Relaxed structures from a DFT study of C on O's site in HfO2 (P42/nmc)

They can include metastable forms and reference structures, such as a clean host or a free molecule. Learned potentials proposed many of the starting structures, and made any amorphous part.

A periodic cell (CHf20O39, charge +6), relaxed in DD-RSH-CAM:
60
Lattice="3.5764 7.1528 -5.2019 3.5764 7.1528 5.2019 7.1528 -3.5764 -5.2019" pbc="T T T"
O 9.646 2.605 -7.852
O 8.062 4.464 -7.631
Hf 6.239 4.278 -6.621
Hf 9.831 4.531 -6.523
O 6.269 2.58 -5.431
O 9.837 2.805 -5.325
O 9.805 6.363 -5.341
O 13.539 9.943 -5.267
O 7.863 4.571 -5.06
O 11.705 8.146 -5.06
O 8.099 0.922 -4.965
O 4.7 4.585 -5.041
O 5.152 7.648 -4.953
O 7.344 7.607 -5.01
C 6.25 7.323 -4.44
Hf 4.62 2.623 -4.013
Hf 8.046 2.77 -4
Hf 11.697 6.391 -3.993
Hf 8.086 -0.822 -3.86
Hf 8.002 9.961 -3.865
Hf 8.391 6.125 -3.767
Hf 11.54 9.806 -3.809
Hf 4.158 6.083 -3.685
O 6.27 6.511 -3.472
O 2.75 2.691 -2.98
O 6.28 9.418 -2.971
O 6.281 -0.912 -2.788
O 6.379 2.651 -2.773
O 9.784 9.87 -2.783
O 9.739 2.719 -2.746
O 10.045 6.103 -2.738
O 8.213 0.675 -2.408
O 4.569 0.921 -2.45
O 4.5 4.547 -2.372
O 7.947 4.634 -2.403
O 4.406 7.842 -2.393
O 8.165 7.8 -2.408
O 11.587 7.985 -2.391
O 7.965 11.544 -2.446
Hf 2.715 1.143 -1.695
Hf 6.414 0.852 -1.478
Hf 9.732 4.409 -1.391
Hf 6.306 8.102 -1.253
Hf 2.632 4.559 -1.191
Hf 9.869 7.862 -1.238
Hf 6.335 11.773 -1.222
Hf 6.169 4.29 -1.134
O 6.211 6.223 -0.361
O 2.678 2.698 -0.322
O 6.447 9.915 -0.316
O 5.927 2.437 -0.168
O 10.05 6.036 -0.137
O 7.891 4.342 0.187
O 4.433 4.514 0.233
O 8.093 7.94 0.2
O 4.574 8.154 0.221
Hf 8.021 6.155 1.323
Hf 4.452 6.368 1.29
O 6.278 6.242 2.454
O 4.456 7.903 2.87

A periodic cell (CHf20O39, charge +5, net moment 1 μB), relaxed in DD-RSH-CAM:
60
Lattice="3.5764 7.1528 -5.2019 3.5764 7.1528 5.2019 7.1528 -3.5764 -5.2019" pbc="T T T"
O 9.808 2.682 -7.978
O 7.964 4.514 -7.59
Hf 9.803 4.559 -6.518
Hf 6.233 4.472 -6.405
C 8.043 -1.342 -6.166
O 6.894 -1.229 -5.474
O 9.835 2.738 -5.454
O 6.281 2.659 -5.409
O 6.073 6.312 -5.365
O 9.892 6.337 -5.429
O 13.657 9.89 -5.385
O 8.094 0.925 -4.952
O 4.477 4.345 -4.955
O 8.02 4.553 -5.022
O 7.976 8.126 -5.043
O 11.784 8.082 -4.979
Hf 4.486 2.483 -3.958
Hf 8.008 2.751 -3.962
Hf 8.049 6.308 -3.879
Hf 11.654 6.306 -3.922
Hf 11.644 9.845 -3.879
Hf 4.472 6.055 -3.801
Hf 8.137 9.799 -3.75
Hf 8.063 -0.677 -3.578
O 6.227 -0.968 -2.857
O 2.751 2.567 -2.779
O 6.223 2.653 -2.805
O 9.859 2.797 -2.845
O 9.798 6.195 -2.806
O 6.273 6.265 -2.788
O 6.325 9.887 -2.769
O 9.882 9.768 -2.742
O 4.605 0.796 -2.45
O 7.91 4.428 -2.475
O 11.62 8.054 -2.458
O 4.434 4.537 -2.39
O 8.049 8.047 -2.392
O 4.486 8.072 -2.441
O 8.113 11.635 -2.414
O 8.094 0.932 -2.308
Hf 2.933 0.745 -1.395
Hf 9.579 4.289 -1.408
Hf 6.195 4.413 -1.366
Hf 2.619 4.6 -1.357
Hf 9.856 8.084 -1.358
Hf 6.223 7.931 -1.308
Hf 6.314 0.983 -1.248
Hf 6.377 11.548 -1.205
O 1.983 2.225 -0.175
O 6.118 6.121 -0.194
O 6.336 9.715 -0.21
O 6.322 2.725 -0.139
O 4.148 4.239 0.174
O 8.175 4.513 0.155
O 8.24 7.805 0.158
O 4.47 8.029 0.373
Hf 4.378 6.085 1.149
Hf 7.928 6.174 1.397
O 6.145 6.419 2.381
O 4.458 8.328 3.404

A periodic cell (CHf20O39, charge +4), relaxed in DD-RSH-CAM:
60
Lattice="3.5764 7.1528 -5.2019 3.5764 7.1528 5.2019 7.1528 -3.5764 -5.2019" pbc="T T T"
O 9.671 2.617 -7.9
O 7.996 4.516 -7.711
Hf 6.216 4.262 -6.652
Hf 9.742 4.508 -6.569
O 6.279 2.58 -5.501
O 10.01 6.233 -5.441
O 9.794 2.773 -5.346
O 13.54 9.932 -5.276
O 8.042 7.87 -5.15
O 4.654 4.534 -5.056
O 7.83 4.629 -5.115
O 5.57 7.092 -5.129
O 8.09 0.902 -4.986
O 11.682 8.147 -5.043
Hf 4.538 2.657 -4.048
Hf 11.685 6.36 -4.017
Hf 7.976 9.736 -4
Hf 8.064 2.772 -3.932
Hf 11.589 9.867 -3.917
Hf 8.061 -0.782 -3.85
Hf 8.119 6.233 -3.804
Hf 4.365 6.092 -3.599
O 2.731 2.449 -2.947
O 6.27 2.749 -2.918
O 6.227 9.571 -2.914
O 9.822 9.826 -2.862
O 6.334 -1.001 -2.825
O 9.902 6.04 -2.836
O 6.272 6.131 -2.82
O 9.937 2.852 -2.74
O 4.736 0.836 -2.596
O 7.97 4.43 -2.486
O 8.107 7.937 -2.464
O 7.997 11.544 -2.484
O 8.167 0.935 -2.432
O 4.346 4.423 -2.407
O 11.608 7.884 -2.405
O 4.419 7.8 -2.246
Hf 3.075 0.989 -1.554
Hf 6.402 0.854 -1.325
Hf 6.168 4.416 -1.348
Hf 9.555 4.467 -1.309
Hf 9.841 7.943 -1.34
Hf 6.267 8.039 -1.28
Hf 6.356 11.781 -1.251
Hf 2.588 4.528 -1.202
O 2.732 2.633 -0.272
O 6.158 2.615 -0.286
O 6.295 9.937 -0.327
O 6.254 6.172 -0.194
O 9.76 6.235 -0.18
C 1.134 0.869 -0.086
O 7.99 4.409 0.109
O 7.968 8.03 0.117
O 4.401 4.436 0.157
O 4.672 8.036 0.487
Hf 4.502 6.16 1.226
Hf 8.052 6.253 1.23
O 6.209 6.38 2.519
O 4.497 8.238 3.854

A periodic cell (CHf20O39, charge +3, net moment 1 μB), relaxed in DD-RSH-CAM:
60
Lattice="3.5764 7.1528 -5.2019 3.5764 7.1528 5.2019 7.1528 -3.5764 -5.2019" pbc="T T T"
O 9.71 2.657 -7.979
O 8.004 4.539 -7.683
Hf 6.314 4.351 -6.457
Hf 9.778 4.562 -6.508
O 6.645 6.195 -5.689
O 9.975 2.765 -5.485
O 6.227 2.56 -5.433
O 9.817 6.302 -5.412
O 13.348 9.888 -5.372
O 4.552 4.546 -5.081
O 8.094 8.172 -5.109
O 8.1 4.363 -5.05
O 8.317 0.898 -4.878
O 11.476 8.148 -4.886
Hf 8.012 6.238 -4.012
Hf 11.57 9.994 -3.996
Hf 4.453 2.681 -3.947
Hf 8.105 2.694 -3.878
Hf 11.626 6.403 -3.901
Hf 4.322 6.227 -3.827
Hf 8.099 9.775 -3.816
Hf 8.061 -0.717 -3.657
O 6.189 6.106 -3.094
O 6.283 2.761 -2.893
O 2.652 2.512 -2.754
O 9.912 2.796 -2.828
O 9.87 6.105 -2.812
O 9.847 9.776 -2.81
O 6.274 -0.906 -2.744
O 6.339 9.925 -2.707
O 4.711 0.947 -2.552
O 4.341 4.419 -2.486
O 7.989 4.501 -2.493
O 7.99 7.939 -2.466
O 8.194 11.716 -2.484
O 4.463 8.048 -2.362
O 8.104 0.952 -2.299
O 11.569 7.908 -2.289
Hf 3.016 0.768 -1.531
Hf 6.188 4.474 -1.542
Hf 9.747 7.98 -1.38
Hf 6.454 11.735 -1.359
Hf 9.595 4.55 -1.301
Hf 2.601 4.618 -1.334
Hf 6.338 0.997 -1.197
Hf 6.18 8.142 -1.181
O 5.898 6.178 -0.484
O 6.281 2.834 -0.239
O 6.247 10 -0.17
O 9.85 6.342 -0.148
C 1.117 0.896 -0.001
O 2.068 1.901 0.084
O 8.017 4.608 0.118
O 7.875 8.02 0.134
O 4.071 4.198 0.175
O 4.549 8.126 0.407
Hf 4.466 6.12 1.091
Hf 8.157 6.319 1.301
O 6.256 6.581 2.109
O 4.484 7.887 3.843

A periodic cell (CHf20O39, charge +2), relaxed in DD-RSH-CAM:
60
Lattice="3.5764 7.1528 -5.2019 3.5764 7.1528 5.2019 7.1528 -3.5764 -5.2019" pbc="T T T"
O 9.781 2.688 -8.006
O 7.992 4.52 -7.581
Hf 9.868 4.457 -6.633
Hf 6.24 4.617 -6.427
O 9.924 6.251 -5.792
O 6.294 2.727 -5.461
O 9.735 2.774 -5.447
O 5.947 6.462 -5.377
O 13.507 9.77 -5.398
O 7.9 4.625 -4.995
O 8.084 8.034 -4.992
O 8.05 0.957 -4.914
O 4.51 4.404 -4.897
O 11.555 8.094 -4.882
C 6.893 -1.802 -4.752
Hf 7.999 2.84 -3.985
Hf 4.511 2.608 -3.913
Hf 11.676 6.255 -3.897
Hf 8.13 9.834 -3.916
Hf 11.63 9.889 -3.893
Hf 4.432 6.143 -3.8
Hf 8.015 6.322 -3.837
Hf 8.348 -0.673 -3.732
O 6.322 -1.332 -3.453
O 9.839 6.101 -3.09
O 2.774 2.559 -2.809
O 6.25 2.644 -2.825
O 9.761 2.649 -2.85
O 6.25 6.215 -2.789
O 9.862 9.754 -2.837
O 6.474 9.799 -2.69
O 4.609 0.694 -2.407
O 7.972 4.429 -2.428
O 4.559 8.032 -2.427
O 4.418 4.543 -2.32
O 8.097 7.925 -2.341
O 11.654 7.907 -2.301
O 8.077 11.695 -2.298
O 8.058 0.763 -2.245
Hf 2.807 0.917 -1.404
Hf 9.756 4.329 -1.391
Hf 6.262 4.512 -1.323
Hf 6.287 8.044 -1.267
Hf 9.877 8.143 -1.319
Hf 6.298 1.002 -1.219
Hf 2.648 4.495 -1.197
Hf 6.328 11.592 -1.23
O 9.811 6.213 -0.508
O 2.625 2.612 -0.156
O 6.151 2.756 -0.216
O 6.265 6.241 -0.196
O 6.24 9.832 -0.176
O 7.957 4.42 0.162
O 8.076 8.033 0.216
O 4.319 4.498 0.319
O 4.503 8.021 0.274
Hf 7.899 6.217 1.246
Hf 4.413 6.281 1.368
O 6.235 6.298 2.402
O 4.478 8.004 2.991

A periodic cell (CHf20O39, charge +1, net moment 1 μB), relaxed in DD-RSH-CAM:
60
Lattice="3.5764 7.1528 -5.2019 3.5764 7.1528 5.2019 7.1528 -3.5764 -5.2019" pbc="T T T"
O 9.763 2.705 -8.042
O 8.007 4.544 -7.589
Hf 6.259 4.425 -6.519
Hf 9.8 4.452 -6.513
O 9.912 2.622 -5.488
O 6.229 2.662 -5.49
O 6.51 6.154 -5.524
O 9.877 6.253 -5.504
O 13.303 9.82 -5.45
O 8.076 0.872 -4.967
O 8.166 4.38 -4.98
O 4.468 4.507 -4.991
O 8.105 8.021 -4.97
O 11.561 8.08 -4.978
Hf 11.611 6.333 -3.992
Hf 11.599 9.873 -3.958
Hf 8.093 -0.895 -3.858
Hf 4.432 2.683 -3.912
Hf 8.098 2.668 -3.883
Hf 8.032 6.176 -3.922
Hf 8.051 9.8 -3.95
Hf 4.397 6.242 -3.831
O 6.306 -0.893 -2.879
O 2.609 2.484 -2.87
O 6.26 2.7 -2.924
O 9.919 2.843 -2.863
O 9.902 6.021 -2.885
O 6.207 6.194 -2.914
O 9.827 9.811 -2.884
O 6.309 9.795 -2.849
O 4.614 0.895 -2.412
O 8.138 0.948 -2.381
O 4.36 4.399 -2.403
O 7.934 4.467 -2.407
O 8.067 7.924 -2.378
O 4.47 8.025 -2.352
O 11.596 7.977 -2.387
O 8.081 11.666 -2.412
Hf 6.151 4.454 -1.371
Hf 2.951 0.833 -1.263
Hf 6.366 0.892 -1.326
Hf 2.603 4.421 -1.292
Hf 6.28 8.059 -1.295
Hf 9.826 8.067 -1.336
Hf 6.344 11.674 -1.31
Hf 9.584 4.528 -1.245
O 2.766 2.68 -0.252
O 6.278 2.685 -0.313
O 6.182 6.239 -0.331
O 9.667 6.357 -0.274
O 6.214 9.9 -0.288
C 0.906 0.869 0.048
O 4.517 4.409 0.199
O 8.008 4.51 0.234
O 7.907 8.091 0.228
O 4.486 8.049 0.366
Hf 4.498 6.17 1.181
Hf 8.068 6.325 1.297
O 6.205 6.492 2.293
O 4.477 8.019 3.876

A periodic cell (CHf20O39), relaxed in DD-RSH-CAM:
60
Lattice="3.5764 7.1528 -5.2019 3.5764 7.1528 5.2019 7.1528 -3.5764 -5.2019" pbc="T T T"
O 9.785 2.684 -8.056
O 8.032 4.542 -7.56
Hf 6.266 4.44 -6.524
Hf 9.816 4.455 -6.5
O 9.919 2.628 -5.49
O 6.26 2.683 -5.496
O 6.461 6.152 -5.485
O 9.884 6.253 -5.513
O 13.246 9.792 -5.471
O 8.075 0.879 -4.974
O 8.178 4.401 -4.953
O 4.442 4.487 -4.974
O 11.529 8.071 -4.954
O 8.087 8.008 -4.935
Hf 11.587 6.331 -3.976
Hf 8.097 -0.926 -3.918
Hf 4.422 2.698 -3.871
Hf 8.094 2.667 -3.87
Hf 8.015 6.173 -3.897
Hf 4.417 6.29 -3.918
Hf 8.055 9.806 -3.948
Hf 11.614 9.864 -3.949
O 6.309 -0.848 -2.886
O 2.592 2.495 -2.876
O 6.258 2.683 -2.934
O 9.925 2.868 -2.875
O 9.873 6.06 -2.88
O 6.205 6.211 -2.886
O 6.307 9.835 -2.855
O 9.835 9.834 -2.884
O 4.584 0.903 -2.381
O 7.934 4.461 -2.381
O 8.06 7.973 -2.358
O 11.591 7.991 -2.381
O 8.079 11.678 -2.381
O 8.138 1.039 -2.342
O 4.379 4.325 -2.342
O 4.471 8.047 -2.332
Hf 6.361 0.896 -1.339
Hf 2.612 4.449 -1.31
Hf 6.156 4.469 -1.34
Hf 6.277 8.064 -1.297
Hf 9.827 8.079 -1.322
Hf 6.328 11.645 -1.311
Hf 2.903 0.861 -1.22
Hf 9.614 4.505 -1.219
O 2.849 2.727 -0.27
O 6.26 2.683 -0.314
O 6.213 6.265 -0.31
O 9.637 6.366 -0.282
O 6.178 9.89 -0.288
C 0.896 0.894 0.112
O 4.567 4.446 0.248
O 7.918 8.117 0.248
O 8.009 4.51 0.267
O 4.472 8.047 0.392
Hf 4.507 6.186 1.226
Hf 8.076 6.345 1.304
O 6.22 6.459 2.323
O 4.47 8.05 3.826

A periodic cell (CHf20O39, charge -1, net moment 1 μB), relaxed in DD-RSH-CAM:
60
Lattice="3.5764 7.1528 -5.2019 3.5764 7.1528 5.2019 7.1528 -3.5764 -5.2019" pbc="T T T"
O 9.859 2.676 -8.072
O 8.055 4.419 -7.508
Hf 6.255 4.443 -6.542
Hf 9.837 4.43 -6.488
O 9.897 2.629 -5.486
O 6.258 2.692 -5.455
O 6.46 6.187 -5.511
O 9.883 6.243 -5.497
O 13.323 9.921 -5.489
O 8.052 0.852 -4.926
O 8.176 4.406 -4.899
O 4.451 4.524 -4.923
O 8.17 8.017 -4.892
O 11.615 8.086 -4.909
Hf 11.636 6.264 -3.969
Hf 8.051 2.634 -3.87
Hf 4.472 2.745 -3.87
Hf 8.059 6.209 -3.928
Hf 8.035 9.8 -3.905
Hf 11.646 9.881 -3.9
Hf 8.023 -0.922 -3.839
Hf 4.507 6.301 -3.846
O 6.231 -0.901 -2.882
O 9.851 2.646 -2.885
O 2.671 2.729 -2.885
O 6.261 2.676 -2.876
O 6.291 6.277 -2.875
O 9.858 6.272 -2.888
O 6.248 9.839 -2.869
O 9.838 9.839 -2.871
O 4.472 0.895 -2.333
O 8.035 0.936 -2.298
O 4.496 4.429 -2.298
O 8.045 4.469 -2.33
O 4.473 8.053 -2.321
O 8.05 8.098 -2.312
O 11.631 8.07 -2.307
O 8.043 11.609 -2.306
Hf 2.603 0.811 -1.352
Hf 9.92 4.566 -1.359
Hf 6.223 0.903 -1.273
Hf 2.698 4.405 -1.295
Hf 6.301 4.475 -1.262
Hf 6.268 8.1 -1.291
Hf 9.848 8.09 -1.334
Hf 6.251 11.703 -1.287
O 2.771 2.614 -0.286
O 6.256 2.685 -0.278
O 6.216 6.29 -0.289
O 9.617 6.34 -0.321
O 6.193 9.897 -0.286
C 0.893 0.904 0.13
O 4.469 8.051 0.203
O 4.484 4.445 0.293
O 7.913 4.509 0.319
O 7.918 8.128 0.299
Hf 4.465 6.265 1.239
Hf 8.039 6.325 1.269
O 6.243 6.244 2.321
O 4.477 8.05 2.681

A periodic cell (CHf20O39, charge -2), relaxed in DD-RSH-CAM:
60
Lattice="3.5764 7.1528 -5.2019 3.5764 7.1528 5.2019 7.1528 -3.5764 -5.2019" pbc="T T T"
O 9.911 2.638 -8.088
O 8.036 4.172 -7.291
Hf 6.151 4.416 -6.597
Hf 9.829 4.399 -6.412
O 9.946 6.255 -5.512
O 13.142 9.958 -5.484
O 9.911 2.539 -5.449
O 6.374 2.717 -5.407
O 6.503 6.049 -5.4
O 8.103 0.744 -4.992
O 4.406 4.507 -4.997
O 8.13 7.944 -4.972
O 11.576 8.099 -4.93
O 8.426 4.398 -4.677
Hf 11.681 6.221 -4.074
Hf 8.037 9.799 -4.054
Hf 8.151 2.519 -3.97
Hf 7.938 -1.04 -3.879
Hf 4.522 6.34 -3.913
Hf 4.635 2.805 -3.796
Hf 8.091 6.185 -3.777
Hf 11.629 9.881 -3.826
O 2.716 3.01 -3.13
O 6.266 9.672 -3.086
O 6.442 2.796 -2.851
O 9.993 6.302 -2.858
O 9.728 9.852 -2.851
O 6.14 -0.941 -2.849
O 9.873 2.79 -2.829
O 6.252 6.338 -2.846
O 8.066 0.902 -2.379
O 4.52 1.022 -2.443
O 8.098 7.977 -2.367
O 4.422 8.063 -2.36
O 4.601 4.439 -2.303
O 11.606 8.228 -2.313
O 7.935 11.673 -2.349
O 8.112 4.778 -2.096
Hf 2.718 4.429 -1.454
Hf 10.092 4.555 -1.393
Hf 6.272 8.108 -1.43
Hf 6.272 0.877 -1.287
Hf 9.852 8.082 -1.332
Hf 2.707 0.733 -1.17
Hf 6.352 4.514 -1.166
Hf 6.189 11.78 -1.235
O 3.085 2.679 -0.539
O 6.003 9.887 -0.512
O 6.247 2.648 -0.287
O 9.65 6.325 -0.257
O 6.295 6.407 -0.237
C 0.973 0.881 0.077
O 4.418 7.989 0.178
O 7.987 8.271 0.194
O 4.681 4.511 0.324
O 7.749 4.553 0.549
Hf 8.021 6.464 1.196
Hf 4.525 6.272 1.293
O 6.322 6.187 2.424
O 4.681 8.103 2.639

A periodic cell (CHf20O39, charge +6), relaxed in HSE06:
60
Lattice="3.5764 7.1528 -5.2019 3.5764 7.1528 5.2019 7.1528 -3.5764 -5.2019" pbc="T T T"
O 9.752 2.607 -7.95
O 7.946 4.505 -7.658
Hf 9.818 4.575 -6.486
Hf 6.253 4.563 -6.396
C 8.04 -1.63 -5.956
O 6.933 -1.298 -5.443
O 6.309 2.711 -5.438
O 9.795 2.722 -5.43
O 9.939 6.37 -5.42
O 13.648 9.963 -5.359
O 6.074 6.366 -5.341
O 8.048 4.598 -5.082
O 8.016 8.15 -5.064
O 4.48 4.37 -4.974
O 8.037 0.9 -4.888
O 11.811 8.131 -4.89
Hf 4.505 2.498 -3.966
Hf 7.996 2.766 -4.016
Hf 11.705 9.99 -3.982
Hf 8.04 6.322 -3.877
Hf 11.672 6.313 -3.945
Hf 4.449 6.085 -3.788
Hf 8.206 9.788 -3.721
Hf 8.078 -0.645 -3.503
O 6.24 -1.044 -2.865
O 2.806 2.442 -2.785
O 6.223 2.621 -2.807
O 9.867 2.748 -2.829
O 9.77 6.053 -2.808
O 6.27 6.255 -2.768
O 10.008 9.615 -2.794
O 6.359 9.867 -2.743
O 7.854 4.391 -2.563
O 4.689 0.737 -2.471
O 4.492 8.03 -2.459
O 4.422 4.506 -2.428
O 8.067 8.028 -2.415
O 8.169 11.594 -2.438
O 8.114 0.914 -2.227
O 11.645 7.628 -2.236
Hf 9.522 4.297 -1.523
Hf 3.03 0.759 -1.443
Hf 6.179 4.44 -1.394
Hf 2.634 4.593 -1.338
Hf 6.237 7.943 -1.316
Hf 9.874 8.115 -1.344
Hf 6.333 1.033 -1.207
Hf 6.409 11.576 -1.186
O 1.989 2.235 -0.178
O 6.107 6.126 -0.183
O 6.302 9.731 -0.195
O 6.339 2.786 -0.133
O 8.174 4.584 0.062
O 8.259 7.82 0.134
O 4.137 4.212 0.16
O 4.427 8.009 0.355
Hf 4.379 6.069 1.127
Hf 7.935 6.2 1.39
O 6.152 6.421 2.402
O 4.485 8.285 3.464

A periodic cell (CHf20O39, charge +6), relaxed in DD-RSH-CAM:
60
Lattice="3.5764 7.1528 -5.2019 3.5764 7.1528 5.2019 7.1528 -3.5764 -5.2019" pbc="T T T"
O 9.753 2.605 -7.957
O 7.949 4.506 -7.655
Hf 9.816 4.577 -6.487
Hf 6.253 4.555 -6.401
C 8.041 -1.623 -5.962
O 6.942 -1.294 -5.45
O 6.31 2.71 -5.44
O 9.798 2.727 -5.434
O 9.936 6.368 -5.421
O 13.64 9.952 -5.364
O 6.08 6.358 -5.348
O 8.046 4.595 -5.078
O 8.012 8.148 -5.064
O 4.479 4.366 -4.971
O 8.042 0.906 -4.882
O 11.806 8.126 -4.886
Hf 4.505 2.496 -3.964
Hf 7.995 2.769 -4.013
Hf 11.702 9.984 -3.982
Hf 8.039 6.318 -3.874
Hf 11.671 6.311 -3.942
Hf 4.448 6.076 -3.791
Hf 8.2 9.791 -3.724
Hf 8.079 -0.643 -3.507
O 6.243 -1.041 -2.866
O 2.804 2.438 -2.791
O 6.222 2.622 -2.81
O 9.866 2.757 -2.834
O 9.768 6.056 -2.808
O 6.267 6.252 -2.772
O 10.001 9.62 -2.797
O 6.356 9.866 -2.751
O 7.859 4.389 -2.554
O 4.684 0.737 -2.466
O 4.424 4.511 -2.422
O 4.492 8.033 -2.448
O 8.068 8.03 -2.417
O 8.164 11.591 -2.431
O 8.113 0.904 -2.222
O 11.646 7.635 -2.231
Hf 9.525 4.295 -1.518
Hf 3.025 0.757 -1.443
Hf 6.182 4.439 -1.392
Hf 2.637 4.6 -1.335
Hf 6.241 7.943 -1.321
Hf 9.872 8.12 -1.347
Hf 6.33 1.028 -1.21
Hf 6.406 11.57 -1.184
O 1.981 2.241 -0.189
O 6.105 6.128 -0.189
O 6.304 9.729 -0.2
O 6.341 2.781 -0.139
O 8.178 4.58 0.069
O 8.263 7.822 0.139
O 4.141 4.221 0.164
O 4.428 8.011 0.359
Hf 4.382 6.077 1.128
Hf 7.942 6.199 1.392
O 6.158 6.418 2.401
O 4.484 8.296 3.471

A periodic cell (CHf20O39, charge +5, atomic moments summing to 0.7 μB), relaxed in r2SCAN:
60
Lattice="3.5764 7.1528 -5.2019 3.5764 7.1528 5.2019 7.1528 -3.5764 -5.2019" pbc="T T T"
O 9.691 2.641 -7.942
O 8.061 4.484 -7.601
Hf 6.257 4.266 -6.6
Hf 9.836 4.522 -6.529
O 6.263 2.548 -5.471
O 9.805 2.771 -5.398
O 9.761 6.337 -5.378
O 13.547 9.873 -5.374
O 8.071 0.874 -4.976
O 4.724 4.518 -5.002
O 7.847 4.525 -5.026
O 7.364 7.594 -5.024
O 11.685 8.088 -5.046
O 5.093 7.719 -4.925
C 6.257 7.606 -4.223
Hf 4.593 2.596 -4.002
Hf 8.016 2.689 -4.002
Hf 11.683 6.347 -3.95
Hf 7.984 9.973 -3.852
Hf 8.066 -0.855 -3.846
Hf 4.21 6.072 -3.798
Hf 8.303 6.105 -3.807
Hf 11.559 9.775 -3.835
O 6.248 6.521 -3.383
O 2.733 2.715 -2.907
O 6.258 -0.894 -2.829
O 6.323 2.702 -2.805
O 9.745 2.73 -2.832
O 9.98 6.157 -2.765
O 6.257 9.843 -2.764
O 9.797 9.915 -2.831
O 8.093 0.822 -2.443
O 4.539 0.946 -2.422
O 7.928 4.643 -2.367
O 8.123 7.928 -2.41
O 4.437 7.982 -2.377
O 11.588 8.015 -2.376
O 8.015 11.625 -2.409
O 4.493 4.599 -2.341
Hf 2.698 1.116 -1.613
Hf 6.342 0.856 -1.453
Hf 9.715 4.38 -1.397
Hf 6.293 8.085 -1.294
Hf 6.276 11.627 -1.321
Hf 6.164 4.3 -1.153
Hf 2.642 4.548 -1.242
Hf 9.851 7.832 -1.241
O 6.266 6.241 -0.389
O 2.735 2.724 -0.266
O 5.927 2.45 -0.188
O 10.041 6.009 -0.173
O 6.424 9.864 -0.241
O 7.907 4.327 0.204
O 8.131 7.919 0.223
O 4.528 8.13 0.243
O 4.476 4.539 0.267
Hf 8.003 6.139 1.307
Hf 4.436 6.36 1.321
O 6.271 6.286 2.421
O 4.436 7.963 2.878

A periodic cell (CHf20O39, charge +3, atomic moments summing to 0.7 μB), relaxed in r2SCAN:
60
Lattice="3.5764 7.1528 -5.2019 3.5764 7.1528 5.2019 7.1528 -3.5764 -5.2019" pbc="T T T"
O 9.72 2.683 -7.971
O 7.999 4.529 -7.63
Hf 6.24 4.243 -6.598
Hf 9.787 4.51 -6.587
O 6.337 2.543 -5.524
O 9.701 2.801 -5.413
O 9.95 6.199 -5.44
O 13.448 9.769 -5.377
O 5.589 7.007 -5.166
O 8.052 7.892 -5.077
O 4.663 4.469 -5.032
O 7.735 4.653 -5.034
O 11.563 8.091 -4.978
O 8.127 0.846 -4.932
Hf 4.502 2.647 -3.999
Hf 11.639 6.332 -3.98
Hf 8.009 9.805 -4.032
Hf 8.043 2.754 -3.932
Hf 11.604 9.832 -3.903
Hf 8.042 -0.873 -3.847
Hf 8.091 6.236 -3.782
Hf 4.376 6.08 -3.728
O 2.691 2.422 -2.976
O 6.245 2.833 -2.96
O 6.262 9.751 -2.916
O 9.82 9.841 -2.892
O 6.301 -0.96 -2.828
O 9.931 2.856 -2.819
O 6.239 6.14 -2.821
O 9.893 6.091 -2.832
O 4.716 0.887 -2.532
O 8.042 11.599 -2.458
O 8.098 0.997 -2.382
O 4.322 4.443 -2.402
O 7.989 4.444 -2.416
O 11.626 7.933 -2.372
O 8.073 7.952 -2.411
O 4.462 7.941 -2.307
Hf 3.033 1.01 -1.482
Hf 6.156 4.437 -1.382
Hf 6.318 11.662 -1.359
Hf 6.36 0.836 -1.273
Hf 9.834 7.907 -1.33
Hf 6.279 8.019 -1.276
Hf 9.6 4.395 -1.248
Hf 2.588 4.568 -1.203
O 6.131 2.65 -0.329
O 2.89 2.71 -0.345
O 6.256 9.906 -0.333
O 6.307 6.2 -0.225
O 9.751 6.225 -0.185
C 1.076 0.882 -0.025
O 8.031 4.4 0.201
O 4.439 4.525 0.18
O 7.991 8.041 0.162
O 4.601 8.023 0.447
Hf 4.53 6.193 1.286
Hf 8.047 6.256 1.253
O 6.228 6.425 2.468
O 4.477 8.273 3.803

A periodic cell (CHf20O39, charge +3, atomic moments summing to 0.7 μB), relaxed in r2SCAN:
60
Lattice="3.5764 7.1528 -5.2019 3.5764 7.1528 5.2019 7.1528 -3.5764 -5.2019" pbc="T T T"
O 9.828 2.654 -7.945
O 8.145 4.646 -7.584
Hf 9.896 4.405 -6.488
Hf 6.255 4.542 -6.472
O 9.965 6.236 -5.65
O 6.338 2.634 -5.472
O 9.804 2.738 -5.381
O 5.947 6.441 -5.368
O 13.605 9.835 -5.371
O 7.379 -1.931 -5.24
C 6.439 -0.906 -5.178
O 7.91 4.589 -4.99
O 8.159 7.987 -4.965
O 8.252 0.922 -4.859
O 4.547 4.331 -4.88
O 11.619 8.117 -4.87
Hf 7.952 2.779 -3.998
Hf 4.47 2.542 -3.871
Hf 11.644 6.229 -3.925
Hf 8.148 9.778 -3.929
O 6.265 -0.668 -3.805
Hf 4.452 6.032 -3.804
Hf 7.999 6.298 -3.817
Hf 11.682 9.873 -3.844
Hf 8.398 -0.778 -3.722
O 9.827 6.151 -2.897
O 2.708 2.587 -2.791
O 6.261 2.57 -2.829
O 9.687 2.654 -2.799
O 6.212 6.317 -2.773
O 9.887 9.939 -2.819
O 6.502 9.825 -2.67
O 4.439 8.21 -2.471
O 4.528 0.726 -2.372
O 7.934 4.471 -2.432
O 8.091 7.982 -2.373
O 4.457 4.478 -2.309
O 11.627 7.962 -2.287
O 8.056 0.635 -2.227
O 8.033 11.772 -2.242
Hf 9.742 4.293 -1.475
Hf 2.727 0.872 -1.419
Hf 9.832 8.069 -1.354
Hf 6.241 4.468 -1.298
Hf 6.26 8.045 -1.252
Hf 6.275 0.968 -1.222
Hf 2.645 4.442 -1.171
Hf 6.29 11.589 -1.203
O 6.198 2.727 -0.223
O 6.243 6.188 -0.2
O 6.202 9.83 -0.162
O 2.688 2.529 -0.125
O 8.081 4.403 0.176
O 4.517 7.989 0.224
O 7.961 8.013 0.186
O 4.341 4.438 0.329
Hf 7.812 6.182 1.25
Hf 4.368 6.225 1.381
O 6.2 6.229 2.418
O 4.452 7.928 2.82
